Tetragonal Cu2CdI4 from first principles

Cu2CdI4 was modelled from Ag2HgI4 (I-42m) by replacing Ag by Cu, then replacing Hg by Cd.

Method
HSE06: hybrid DFT (our DFT code), gave the structure
r2SCAN: meta-GGA DFT (our DFT code), relaxed for itself
PET-MAD-S 1.6: machine-learned potential, relaxed for itself

Computing times, on virtual CPUs of a shared AMD EPYC server
Method | k-points | One run
HSE06 (our DFT code) | 6×6×6 | 64 s on 8 CPUs
r2SCAN (our DFT code) | 6×6×6 | 76 s on 1 CPU
rMS-RPBEl (VASP) | 6×6×6 | not given
MS2 (VASP) | 6×6×6 | not given
DSH (our DFT code) | 4×4×4 | 2.2 min on 2 CPUs
PET-MAD-S 1.6 | n/a | under 1 s on 1 CPU
One run is the wall time to compute the 7-atom cell from scratch, at fixed geometry with those k-points, plus any analysis of its bands, orbitals and charges, which differs between methods. One run of DSH (our DFT code) leaves out the run for its permittivity.

Spin-orbit coupling is left out of the properties listed below, though the crystal holds I. The formation energy's elemental references include the I2 molecule.

Structure
The crystal is tetragonal (I-42m). Its primitive cell in JSON:
{"lattice_angstrom": [[6.2767, 0.0, 4.379], [6.2767, 0.0, -4.379], [-6.2767, 4.379, 0.0]], "species": ["Cu", "Cu", "I", "I", "I", "I", "Cd"], "fractional": [[0.25, 0.75, 0.5], [0.75, 0.25, 0.5], [0.1298, 0.6078, 0.0], [0.3922, 0.3922, 0.522], [0.6078, 0.1298, 0.0], [0.8702, 0.8702, 0.478], [0.0, 0.0, 0.0]]}

Properties
Property | Method and value
Band gap (eV) | HSE06 gives 2.68, r2SCAN gives 1.70
Formation energy (eV/atom) | HSE06 gives −0.606, r2SCAN gives −0.554, PET-MAD-S 1.6 gives −0.547
Volume per atom (Å³) | HSE06 gives 34.39, r2SCAN gives 33.27, PET-MAD-S 1.6 gives 32.91
Bulk modulus (GPa) | PET-MAD-S 1.6 gives 22

In HSE06 the gap is direct. rMS-RPBEl in the program VASP disagrees on the formation energy, giving −0.275 eV/atom. The hybrid DSH in our DFT code disagrees on the band gap, giving 3.78 eV.

Stability
At 0 K, HSE06 finds no imaginary vibration at the zone centre.